Relaxed structures: Na4TlI5

Films of Na4TlI5 with (010) faces were cut to different thicknesses. Each has the bulk's composition, and bare surfaces. The in-plane lattice was held at the bulk's, and all atoms relaxed.

Na4TlI5 (Immm), relaxed in PBEsol:
{"group": "Immm", "cell": {"a": 4.571, "b": 6.582, "c": 23.096}, "sites": [["I", "2d", 0, 0.5, 0], ["I", "4j", 0, 0.5, 0.1985], ["I", "4j", 0, 0.5, 0.3906], ["Na", "4i", 0, 0, 0.2047], ["Na", "4i", 0, 0, 0.3986], ["Tl", "2a", 0, 0, 0]]}

Na4TlI5 (Immm), relaxed in r2SCAN:
{"group": "Immm", "cell": {"a": 4.616, "b": 6.678, "c": 23.416}, "sites": [["I", "2d", 0, 0.5, 0], ["I", "4j", 0, 0.5, 0.1986], ["I", "4j", 0, 0.5, 0.3893], ["Na", "4i", 0, 0, 0.205], ["Na", "4i", 0, 0, 0.398], ["Tl", "2a", 0, 0, 0]]}

The (010) surface of Na4TlI5 (Immm), 6.6 Å film, relaxed in HSE06:
20
Lattice="23.4958 0 0 0 4.6416 0 0 0 16.2908" pbc="T T F"
Tl 11.748 2.321 5.99
I 9.065 0 6.132
I 14.431 0 6.132
I 4.563 0 6.52
I 18.933 0 6.52
Na 6.871 2.321 6.632
Na 16.625 2.321 6.632
I 0 0 6.952
Na 2.348 2.321 7.06
Na 21.148 2.321 7.06
Na 9.4 0 9.23
Na 14.096 0 9.23
I 11.748 2.321 9.339
Na 4.877 0 9.659
Na 18.619 0 9.659
I 7.185 2.321 9.771
I 16.311 2.321 9.771
I 2.683 2.321 10.159
I 20.812 2.321 10.159
Tl 0 0 10.301

The (010) surface of Na4TlI5 (Immm), 6.6 Å film, relaxed in PBEsol:
20
Lattice="23.0959 0 0 0 4.5712 0 0 0 16.2908" pbc="T T F"
Tl 11.548 2.286 6.074
I 8.956 0 6.181
I 14.14 0 6.181
I 4.501 0 6.521
I 18.595 0 6.521
Na 6.774 2.286 6.649
Na 16.322 2.286 6.649
I 0 0 6.934
Na 2.307 2.286 7.034
Na 20.789 2.286 7.034
Na 9.241 0 9.257
Na 13.855 0 9.257
I 11.548 2.286 9.357
Na 4.774 0 9.641
Na 18.322 0 9.641
I 7.047 2.286 9.77
I 16.049 2.286 9.77
I 2.592 2.286 10.11
I 20.504 2.286 10.11
Tl 0 0 10.217

The (010) surface of Na4TlI5 (Immm), 6.6 Å film, relaxed in r2SCAN:
20
Lattice="23.4155 0 0 0 4.6156 0 0 0 16.2908" pbc="T T F"
Tl 11.708 2.308 5.982
I 9.039 0 6.146
I 14.376 0 6.146
I 4.549 0 6.524
I 18.866 0 6.524
Na 6.847 2.308 6.629
Na 16.569 2.308 6.629
I 0 0 6.968
Na 2.337 2.308 7.052
Na 21.079 2.308 7.052
Na 9.371 0 9.239
Na 14.044 0 9.239
I 11.708 2.308 9.322
Na 4.861 0 9.662
Na 18.554 0 9.662
I 7.158 2.308 9.767
I 16.257 2.308 9.767
I 2.668 2.308 10.145
I 20.747 2.308 10.145
Tl 0 0 10.308

The (010) surface of Na4TlI5 (Immm), 9.9 Å film, relaxed in HSE06:
30
Lattice="23.4958 0 0 0 4.6416 0 0 0 19.5815" pbc="T T F"
I 0 0 6.281
Tl 11.748 2.321 6.38
I 4.608 0 6.473
I 18.887 0 6.473
I 9.123 0 6.552
I 14.373 0 6.552
Na 2.322 2.321 6.616
Na 21.174 2.321 6.616
Na 6.872 2.321 6.659
Na 16.623 2.321 6.659
Tl 0 0 9.791
Na 4.775 0 9.791
Na 9.327 0 9.791
Na 14.169 0 9.791
Na 18.721 0 9.791
I 2.565 2.321 9.791
I 7.022 2.321 9.791
I 11.748 2.321 9.791
I 16.473 2.321 9.791
I 20.931 2.321 9.791
Na 6.872 2.321 12.923
Na 16.623 2.321 12.923
I 9.123 0 13.029
I 14.373 0 13.029
Na 2.322 2.321 12.966
Na 21.174 2.321 12.966
I 4.608 0 13.108
I 18.887 0 13.108
Tl 11.748 2.321 13.201
I 0 0 13.3

The (010) surface of Na4TlI5 (Immm), 9.9 Å film, relaxed in PBEsol:
30
Lattice="23.0959 0 0 0 4.5712 0 0 0 19.5815" pbc="T T F"
I 0 0 6.347
I 4.537 0 6.528
I 18.559 0 6.528
Tl 11.548 2.286 6.468
I 9.004 0 6.604
I 14.091 0 6.604
Na 2.276 2.286 6.657
Na 6.772 2.286 6.685
Na 16.324 2.286 6.685
Na 20.82 2.286 6.657
Tl 0 0 9.791
Na 4.698 0 9.791
Na 9.182 0 9.791
Na 13.914 0 9.791
Na 18.397 0 9.791
I 2.501 2.286 9.791
I 6.917 2.286 9.791
I 11.548 2.286 9.791
I 16.179 2.286 9.791
I 20.595 2.286 9.791
Na 2.276 2.286 12.924
Na 6.772 2.286 12.897
Na 16.324 2.286 12.897
Na 20.82 2.286 12.924
I 9.004 0 12.978
I 14.091 0 12.978
I 4.537 0 13.053
I 18.559 0 13.053
Tl 11.548 2.286 13.114
I 0 0 13.234

The (010) surface of Na4TlI5 (Immm), 9.9 Å film, relaxed in r2SCAN:
30
Lattice="23.4155 0 0 0 4.6156 0 0 0 19.5815" pbc="T T F"
I 0 0 6.296
Tl 11.708 2.308 6.388
I 4.594 0 6.489
I 18.822 0 6.489
I 9.096 0 6.568
I 14.319 0 6.568
Na 2.311 2.308 6.627
Na 21.104 2.308 6.627
Na 6.85 2.308 6.665
Na 16.565 2.308 6.665
Tl 0 0 9.791
Na 4.764 0 9.791
Na 9.301 0 9.791
Na 14.114 0 9.791
Na 18.652 0 9.791
I 2.557 2.308 9.791
I 7.002 2.308 9.791
I 11.708 2.308 9.791
I 16.413 2.308 9.791
I 20.859 2.308 9.791
Na 6.85 2.308 12.916
Na 16.565 2.308 12.916
I 9.096 0 13.013
I 14.319 0 13.013
Na 2.311 2.308 12.955
Na 21.104 2.308 12.955
I 4.594 0 13.092
I 18.822 0 13.092
Tl 11.708 2.308 13.193
I 0 0 13.285

The (010) surface of Na4TlI5 (Immm), 13.2 Å film, relaxed in HSE06:
40
Lattice="23.4958 0 0 0 4.6416 0 0 0 22.8723" pbc="T T F"
Tl 11.748 2.321 6.125
I 0 0 6.426
I 9.092 0 6.392
I 14.404 0 6.392
I 4.584 0 6.528
I 18.911 0 6.528
Na 6.872 2.321 6.667
Na 16.624 2.321 6.667
Na 2.322 2.321 6.768
Na 21.174 2.321 6.768
I 11.748 2.321 9.463
Na 9.351 0 9.582
Na 14.145 0 9.582
Na 4.798 0 9.764
Na 18.697 0 9.764
I 7.062 2.321 9.814
I 16.434 2.321 9.814
Tl 0 0 9.881
I 2.569 2.321 9.948
I 20.927 2.321 9.948
I 9.179 0 12.924
I 14.317 0 12.924
Tl 11.748 2.321 12.991
I 4.686 0 13.059
I 18.81 0 13.059
Na 6.95 2.321 13.108
Na 16.546 2.321 13.108
Na 2.397 2.321 13.29
Na 21.099 2.321 13.29
I 0 0 13.409
Na 9.426 0 16.104
Na 14.069 0 16.104
Na 4.876 0 16.205
Na 18.62 0 16.205
I 7.164 2.321 16.345
I 16.332 2.321 16.345
I 11.748 2.321 16.447
I 2.656 2.321 16.48
I 20.84 2.321 16.48
Tl 0 0 16.747

The (010) surface of Na4TlI5 (Immm), 13.2 Å film, relaxed in PBEsol:
40
Lattice="23.0959 0 0 0 4.5712 0 0 0 22.8723" pbc="T T F"
Tl 11.548 2.286 6.23
I 0 0 6.535
I 8.979 0 6.469
I 14.117 0 6.469
I 4.513 0 6.602
I 18.583 0 6.602
Na 6.773 2.286 6.722
Na 16.323 2.286 6.722
Na 2.276 2.286 6.85
Na 20.82 2.286 6.85
I 11.548 2.286 9.498
Na 9.211 0 9.62
Na 13.885 0 9.62
Na 4.72 0 9.792
Na 18.376 0 9.792
I 6.949 2.286 9.844
I 16.147 2.286 9.844
Tl 0 0 9.925
I 2.503 2.286 9.991
I 20.592 2.286 9.991
I 9.044 0 12.882
I 14.051 0 12.882
Tl 11.548 2.286 12.947
I 4.599 0 13.028
I 18.497 0 13.028
Na 6.828 2.286 13.08
Na 16.268 2.286 13.08
Na 2.337 2.286 13.252
Na 20.758 2.286 13.252
I 0 0 13.374
Na 9.272 0 16.022
Na 13.824 0 16.022
Na 4.775 0 16.151
Na 18.321 0 16.151
I 7.035 2.286 16.27
I 11.548 2.286 16.337
I 16.061 2.286 16.27
I 2.569 2.286 16.404
I 20.527 2.286 16.404
Tl 0 0 16.642

The (010) surface of Na4TlI5 (Immm), 13.2 Å film, relaxed in r2SCAN:
40
Lattice="23.4155 0 0 0 4.6156 0 0 0 22.8723" pbc="T T F"
Tl 11.708 2.308 6.134
I 9.067 0 6.423
I 14.349 0 6.423
I 0 0 6.452
I 4.569 0 6.553
I 18.846 0 6.553
Na 6.849 2.308 6.681
Na 16.566 2.308 6.681
Na 2.31 2.308 6.787
Na 21.105 2.308 6.787
I 11.708 2.308 9.465
Na 9.327 0 9.604
Na 14.088 0 9.604
Na 4.786 0 9.78
Na 18.629 0 9.78
I 7.039 2.308 9.822
I 16.377 2.308 9.822
Tl 0 0 9.895
I 2.559 2.308 9.958
I 20.856 2.308 9.958
I 9.148 0 12.914
I 14.267 0 12.914
Tl 11.708 2.308 12.977
I 4.669 0 13.05
I 18.746 0 13.05
Na 6.921 2.308 13.092
Na 16.494 2.308 13.092
Na 2.381 2.308 13.268
Na 21.035 2.308 13.268
I 0 0 13.407
Na 9.398 0 16.085
Na 14.018 0 16.085
Na 4.859 0 16.191
Na 18.557 0 16.191
I 7.138 2.308 16.32
I 16.277 2.308 16.32
I 2.641 2.308 16.449
I 11.708 2.308 16.421
I 20.775 2.308 16.449
Tl 0 0 16.738
